Relaxed structures: SnGeO4

In SnGeO4, one O atom in 16 (next to 1 Ge and 2 Sn) was replaced by N, P or Cl. All runs used one cell of 24 atoms, in which the atoms and the lattice relaxed.

N substituting for O (next to 1 Ge and 2 Sn) in SnGeO4 (Cmmm), 1 in 16, spin-polarized, relaxed in PBEsol (VASP):
{"group": "Imm2", "cell": {"a": 6.584, "b": 12.277, "c": 6.47}, "sites": [["Ge", "2a", 0, 0, 0.4987], ["Ge", "2b", 0, 0.5, 0.5041], ["Ge", "4d", 0, 0.2496, 0.499], ["N", "2b", 0, 0.5, 0.2119], ["O", "2a", 0, 0, 0.207], ["O", "2a", 0, 0, 0.7918], ["O", "2b", 0, 0.5, 0.7893], ["O", "4d", 0, 0.2487, 0.2081], ["O", "4d", 0, 0.2497, 0.7916], ["O", "8e", 0.1824, 0.1245, 0.4994], ["O", "8e", 0.1836, 0.3736, 0.501], ["Sn", "4d", 0, 0.125, 0.9998], ["Sn", "4d", 0, 0.3741, 0.9992]]}

P substituting for O (next to 1 Ge and 2 Sn) in SnGeO4 (Cmmm), 1 in 16, spin-polarized, relaxed in PBEsol (VASP):
24
Lattice="-4.6022 -4.5307 0 -4.9028 4.6732 0 4.7525 -0.0713 -6.3864" pbc="T T T"
O -3.036 -1.425 -6.386
O 1.328 -1.345 -6.356
O -1.359 -3.187 -6.254
Ge -2.227 -2.264 -4.775
O -0.993 -0.84 -4.775
O -3.759 1.01 -4.775
O 0.84 1.073 -4.775
Ge -3.09 2.667 -4.775
P -0.906 3.02 -4.775
O -1.359 -3.187 -3.295
O -3.036 -1.425 -3.164
Sn -0.126 0.113 -3.157
O -3.575 3.328 -3.193
Sn -4.634 0.037 -3.107
O -1.6 1.486 -2.904
Ge -2.147 -2.368 -1.768
O -3.653 -3.538 -1.607
O -0.963 -0.927 -1.617
O -3.803 1.064 -1.556
O -5.715 -0.856 -1.546
Ge -2.298 2.234 -1.395
O -6.352 1.557 -0.258
Sn -9.387 0.108 -0.056
Sn -4.878 0.184 -0.006

Cl substituting for O (next to 1 Ge and 2 Sn) in SnGeO4 (Cmmm), 1 in 16, relaxed in PBEsol (VASP):
{"group": "Imm2", "cell": {"a": 6.577, "b": 12.456, "c": 6.782}, "sites": [["Cl", "2a", 0, 0, 0.217], ["Ge", "2a", 0, 0, 0.5488], ["Ge", "2b", 0, 0.5, 0.4977], ["Ge", "4d", 0, 0.2513, 0.4908], ["O", "2a", 0, 0, 0.8119], ["O", "2b", 0, 0.5, 0.2093], ["O", "2b", 0, 0.5, 0.7904], ["O", "4d", 0, 0.2489, 0.202], ["O", "4d", 0, 0.2624, 0.7821], ["O", "8e", 0.1816, 0.1245, 0.518], ["O", "8e", 0.1846, 0.3731, 0.4885], ["Sn", "4d", 0, 0.14, 0.9703], ["Sn", "4d", 0, 0.3786, 0.0042]]}
